Computed properties of Ta2Cr3NbC6 (Pmmm)

Ta2Cr3NbC6 was modelled from Ta5NbC6 (Pmmm; itself made from TaC by substitution) by replacing 60% of the Ta by Cr in an ordered pattern.

How was it computed?
Structure relaxed by PBEsol in the program VASP. Also run on that structure: rSCAN (Quantum ESPRESSO). Relaxed separately: the machine-learned potential PET-OMat-S.

Computing times, on virtual CPUs of a shared server
Method | k-points | One run
PBEsol (VASP) | 9×7×3 | not given
rSCAN (Quantum ESPRESSO) | 9×7×3 | 15 min on 16 CPUs
PET-OMat-S | n/a | under 1 s on 1 CPU
One run is the wall time to compute the 12-atom cell from scratch, at fixed geometry with those k-points, plus any analysis of its bands, orbitals and charges, which differs between methods.

The density of states is a broadened average over interpolated bands, and can be 20% or more from the value at the Fermi level itself. The formation energy's elemental references include diamond-cubic C. The spins were started parallel, and another order may lie lower.

Where are the atoms?
data_Ta2Cr3NbC6
_symmetry_space_group_name_H-M 'Pmmm'
_symmetry_Int_Tables_number 47
_cell_length_a 3.055
_cell_length_b 4.282
_cell_length_c 9.165
_cell_angle_alpha 90
_cell_angle_beta 90
_cell_angle_gamma 90
loop_
_atom_site_label
_atom_site_fract_x
_atom_site_fract_y
_atom_site_fract_z
C1 0 0.5 0
C2 0 0.5 0.3328
C3 0.5 0 0.5
C4 0.5 0 0.167
Nb1 0.5 0.5 0.5
Cr1 0 0 0.3351
Cr2 0 0 0
Ta1 0.5 0.5 0.1668

What is known of its stability?
At 0 K, PET-OMat-S finds it unstable, with imaginary vibration at the zone centre (down to 38i cm⁻¹). Its PBEsol energy of mixing from Ta5NbC6 and Cr5NbC6 in the Pmmm structure is +72 meV/atom.

What does the calculation predict?
Formation energy (eV/atom): PBEsol gives −0.186, PET-OMat-S gives −0.149
Spin moment per atom (μB): PBEsol gives 0.47, rSCAN gives 0.40
Volume per atom (Å³): PBEsol gives 9.99, PET-OMat-S gives 10.30
Density of states within 0.4 eV of E_F (states/eV per atom): PBEsol gives 0.59, rSCAN gives 0.42

It has no band gap in PBEsol, and the states at the Fermi level are mainly Cr d. All-electron LDA in the program Elk has no result, as it failed a test of convergence.